Relaxed structures: TiRh2Al3

The outermost plane of Al on both faces of a (110) film of TiRh2Al3 was replaced by Co, Cu or Ru. The film has 24 atoms in its cell. They relaxed, at the in-plane lattice that an earlier step gave it.

A (110) film of TiRh2Al3, about 8 Å thick (on the ordered crystal's own axes), relaxed in PBEsol:
24
Lattice="9.7849 0 0 0 4.1521 0 0 0 19.2283" pbc="T T F"
Al 4.892 0 6.374
Al 1.95 0 6.49
Al 7.835 0 6.49
Rh 3.374 2.076 6.54
Rh 6.411 2.076 6.54
Ti 0 2.076 6.688
Al 4.892 2.076 8.527
Ti 0 0 8.56
Rh 3.412 0 8.607
Rh 6.373 0 8.607
Al 1.938 2.076 8.557
Al 7.847 2.076 8.557
Rh 3.412 2.076 10.621
Rh 6.373 2.076 10.621
Al 1.938 0 10.672
Al 4.892 0 10.701
Al 7.847 0 10.672
Ti 0 2.076 10.668
Ti 0 0 12.541
Rh 3.374 0 12.688
Rh 6.411 0 12.688
Al 1.95 2.076 12.738
Al 7.835 2.076 12.738
Al 4.892 2.076 12.854

A (110) film of TiRh2Al3, about 8 Å thick (on the ordered crystal's own axes), relaxed in r2SCAN:
24
Lattice="9.7849 0 0 0 4.1521 0 0 0 19.2283" pbc="T T F"
Al 4.892 0 6.381
Al 1.955 0 6.483
Al 7.83 0 6.483
Rh 3.373 2.076 6.521
Rh 6.412 2.076 6.521
Ti 0 2.076 6.662
Al 1.944 2.076 8.543
Al 4.892 2.076 8.517
Al 7.841 2.076 8.543
Ti 0 0 8.555
Rh 3.412 0 8.604
Rh 6.373 0 8.604
Rh 3.412 2.076 10.624
Rh 6.373 2.076 10.624
Al 1.944 0 10.685
Al 4.892 0 10.711
Al 7.841 0 10.685
Ti 0 2.076 10.674
Ti 0 0 12.567
Rh 3.373 0 12.707
Rh 6.412 0 12.707
Al 1.955 2.076 12.745
Al 7.83 2.076 12.745
Al 4.892 2.076 12.848

A (110) film of TiRh2Al3, about 8 Å thick (on the ordered crystal's own axes), with Co for the outermost Al, spin-polarized, relaxed in PBEsol:
24
Lattice="9.7849 0 0 0 4.1521 0 0 0 19.4801" pbc="T T F"
Ti 0 2.076 6.556
Co 4.892 0 6.71
Rh 3.409 2.076 6.722
Rh 6.376 2.076 6.722
Co 1.395 0 6.987
Co 8.39 0 6.987
Al 1.917 2.076 8.592
Al 7.868 2.076 8.592
Ti 0 0 8.665
Rh 3.337 0 8.713
Rh 6.448 0 8.713
Al 4.892 2.076 8.681
Al 4.892 0 10.799
Ti 0 2.076 10.815
Rh 3.337 2.076 10.767
Rh 6.448 2.076 10.767
Al 1.917 0 10.888
Al 7.868 0 10.888
Co 1.395 2.076 12.493
Co 8.39 2.076 12.493
Rh 3.409 0 12.758
Rh 6.376 0 12.758
Co 4.892 2.076 12.771
Ti 0 0 12.924

A (110) film of TiRh2Al3, about 8 Å thick (on the ordered crystal's own axes), with Co for the outermost Al, spin-polarized, relaxed in r2SCAN (doubtful):
24
Lattice="9.7849 0 0 0 4.1521 0 0 0 19.4801" pbc="T T F"
Co 4.892 0 6.597
Ti 0 2.076 6.612
Rh 3.325 2.076 6.695
Rh 6.46 2.076 6.695
Co 1.571 0 6.866
Co 8.214 0 6.866
Al 4.892 2.076 8.645
Ti 0 0 8.731
Rh 3.368 0 8.695
Rh 6.416 0 8.695
Al 1.943 2.076 8.667
Al 7.842 2.076 8.667
Ti 0 2.076 10.749
Al 1.943 0 10.813
Al 4.892 0 10.835
Al 7.842 0 10.813
Rh 3.368 2.076 10.785
Rh 6.416 2.076 10.785
Co 1.571 2.076 12.614
Co 8.214 2.076 12.614
Rh 3.325 0 12.785
Rh 6.46 0 12.785
Ti 0 0 12.868
Co 4.892 2.076 12.883

A (110) film of TiRh2Al3, about 8 Å thick (on the ordered crystal's own axes), with Cu for the outermost Al, relaxed in PBEsol:
24
Lattice="9.7849 0 0 0 4.1521 0 0 0 19.4801" pbc="T T F"
Cu 4.892 0 6.595
Ti 0 2.076 6.722
Cu 1.678 0 6.83
Cu 8.107 0 6.83
Rh 3.344 2.076 6.752
Rh 6.441 2.076 6.752
Rh 3.392 0 8.725
Rh 6.393 0 8.725
Al 1.943 2.076 8.699
Al 4.892 2.076 8.669
Al 7.842 2.076 8.699
Ti 0 0 8.761
Ti 0 2.076 10.719
Al 1.943 0 10.782
Al 4.892 0 10.811
Al 7.842 0 10.782
Rh 3.392 2.076 10.755
Rh 6.393 2.076 10.755
Rh 3.344 0 12.728
Rh 6.441 0 12.728
Cu 1.678 2.076 12.65
Cu 8.107 2.076 12.65
Ti 0 0 12.758
Cu 4.892 2.076 12.885

A (110) film of TiRh2Al3, about 8 Å thick (on the ordered crystal's own axes), with Cu for the outermost Al, relaxed in r2SCAN:
24
Lattice="9.7849 0 0 0 4.1521 0 0 0 19.4801" pbc="T T F"
Cu 4.892 0 6.574
Ti 0 2.076 6.689
Rh 3.335 2.076 6.733
Rh 6.45 2.076 6.733
Cu 1.684 0 6.813
Cu 8.101 0 6.813
Rh 3.395 0 8.724
Rh 6.39 0 8.724
Al 1.952 2.076 8.696
Al 4.892 2.076 8.656
Al 7.833 2.076 8.696
Ti 0 0 8.751
Ti 0 2.076 10.729
Al 1.952 0 10.784
Al 4.892 0 10.824
Al 7.833 0 10.784
Rh 3.395 2.076 10.756
Rh 6.39 2.076 10.756
Rh 3.335 0 12.747
Rh 6.45 0 12.747
Cu 1.684 2.076 12.667
Cu 8.101 2.076 12.667
Ti 0 0 12.791
Cu 4.892 2.076 12.906

A (110) film of TiRh2Al3, about 8 Å thick (on the ordered crystal's own axes), with Ru for the outermost Al, spin-polarized, relaxed in PBEsol:
24
Lattice="9.7849 0 0 0 4.1521 0 0 0 19.4801" pbc="T T F"
Ti 0 2.076 6.398
Ru 4.892 0 6.59
Rh 3.401 2.076 6.634
Rh 6.384 2.076 6.634
Ru 1.475 0 6.812
Ru 8.31 0 6.812
Ti 0 0 8.608
Al 1.916 2.076 8.556
Al 4.892 2.076 8.629
Al 7.869 2.076 8.556
Rh 3.382 0 8.73
Rh 6.403 0 8.73
Rh 3.382 2.076 10.75
Rh 6.403 2.076 10.75
Al 1.916 0 10.924
Al 4.892 0 10.851
Al 7.869 0 10.924
Ti 0 2.076 10.872
Ru 1.475 2.076 12.668
Ru 8.31 2.076 12.668
Rh 3.401 0 12.846
Rh 6.384 0 12.846
Ru 4.892 2.076 12.891
Ti 0 0 13.082

A (110) film of TiRh2Al3, about 8 Å thick (on the ordered crystal's own axes), with Ru for the outermost Al, spin-polarized, relaxed in r2SCAN (doubtful):
24
Lattice="9.7849 0 0 0 4.1521 0 0 0 19.4801" pbc="T T F"
Ru 4.892 0 6.439
Ti 0 2.076 6.399
Rh 3.34 2.076 6.666
Rh 6.445 2.076 6.666
Ru 1.458 0 6.774
Ru 8.327 0 6.774
Ti 0 0 8.638
Al 1.915 2.076 8.623
Al 7.87 2.076 8.623
Rh 3.383 0 8.7
Rh 6.402 0 8.7
Al 4.892 2.076 8.65
Al 4.892 0 10.83
Ti 0 2.076 10.842
Rh 3.383 2.076 10.78
Rh 6.402 2.076 10.78
Al 1.915 0 10.857
Al 7.87 0 10.857
Ru 1.458 2.076 12.706
Ru 8.327 2.076 12.706
Rh 3.34 0 12.814
Rh 6.445 0 12.814
Ru 4.892 2.076 13.041
Ti 0 0 13.081
